Crystal record: NaAgCl2 (Amm2)

The starting structure is that of AgCl (Cmcm), with half of the Ag replaced by Na in one ordered arrangement.

How was it computed?
Structure relaxed by PBEsol in the program GPAW. Also run on that structure: the hybrid HSE06@PBE (GPAW). Relaxed separately: the machine-learned potential PET-OMAD-S.

Computing times, on virtual CPUs of a shared server
Method | k-points | One run
PBEsol (GPAW) | 9×10×10 | 4 min on 2 CPUs
HSE06@PBE (GPAW) | 5×6×6 | 12 min on 2 CPUs
PET-OMAD-S | n/a | under 1 s on 1 CPU
One run is the wall time to compute the 4-atom cell from scratch, at fixed geometry with those k-points, plus any analysis of its bands, orbitals and charges, which differs between methods.

A machine-learned potential finds that this structure, once disturbed, distorts and gains at least 41 meV per atom.

Where are the atoms?
data_NaAgCl2
_symmetry_space_group_name_H-M 'Amm2'
_symmetry_Int_Tables_number 38
_cell_length_a 3.769
_cell_length_b 3.586
_cell_length_c 12.989
_cell_angle_alpha 90
_cell_angle_beta 90
_cell_angle_gamma 90
loop_
_atom_site_label
_atom_site_fract_x
_atom_site_fract_y
_atom_site_fract_z
Na1 0 0 0.5892
Cl1 0 0 0.9088
Cl2 0.5 0 0.1542
Ag1 0.5 0 0.3478

Na has 6 Cl at 2.73 to 2.95 Å; Ag has 5 Cl at 2.52 to 2.72 Å.

What is known of its stability?
At 0 K, PET-OMAD-S finds it unstable, with imaginary vibration in a supercell of 64 atoms (down to 67i cm⁻¹).

What does the calculation predict?
Band gap (eV): PBEsol gives 1.52, HSE06@PBE gives 3.11
Formation energy (eV/atom): PBEsol gives −1.097, PET-OMAD-S gives −1.082
Volume per atom (Å³): PBEsol gives 21.95, PET-OMAD-S gives 22.03
Bulk modulus (GPa): PET-OMAD-S gives 33

In PBEsol the gap is indirect; the valence edge is mainly Ag d and Cl p; the conduction edge is mainly Ag s and Cl s.